Relaxed structures: FeAs

Biaxial strain was applied to FeAs in the (010) plane. Positive strain is tensile. The atoms and the rest of the lattice relaxed, so that the only stress is the imposed one.

FeAs (Pnma), -2.4% biaxial strain in the (010) plane, spin-polarized, relaxed in PBE (VASP):
{"group": "Pnma", "cell": {"a": 5.337, "b": 3.356, "c": 5.9}, "sites": [["As", "4c", 0.1981, 0.25, 0.4232], ["Fe", "4c", 0.0035, 0.25, 0.7997]]}

FeAs (Pnma), -1.2% biaxial strain in the (010) plane, spin-polarized, relaxed in PBE (VASP):
{"group": "Pnma", "cell": {"a": 5.402, "b": 3.313, "c": 5.972}, "sites": [["As", "4c", 0.1993, 0.25, 0.9254], ["Fe", "4c", 0.0025, 0.25, 0.2991]]}

FeAs (Pnma), +1.2% biaxial strain in the (010) plane, spin-polarized, relaxed in PBE (VASP):
{"group": "Pnma", "cell": {"a": 5.533, "b": 3.241, "c": 6.117}, "sites": [["As", "4c", 0.202, 0.25, 0.4284], ["Fe", "4c", 0.0003, 0.25, 0.798]]}

FeAs (Pnma), +2.4% biaxial strain in the (010) plane, spin-polarized, relaxed in PBE (VASP):
{"group": "Pnma", "cell": {"a": 5.599, "b": 3.21, "c": 6.19}, "sites": [["As", "4c", 0.2035, 0.25, 0.4293], ["Fe", "4c", 0.0009, 0.75, 0.2024]]}

FeAs (Pnma), +2.4% biaxial strain in the (010) plane, other dimensions held, spin-polarized, relaxed in PBE (VASP):
{"group": "Pnma", "cell": {"a": 5.599, "b": 3.275, "c": 6.19}, "sites": [["As", "4c", 0.2041, 0.25, 0.428], ["Fe", "4c", 0.0001, 0.75, 0.2027]]}
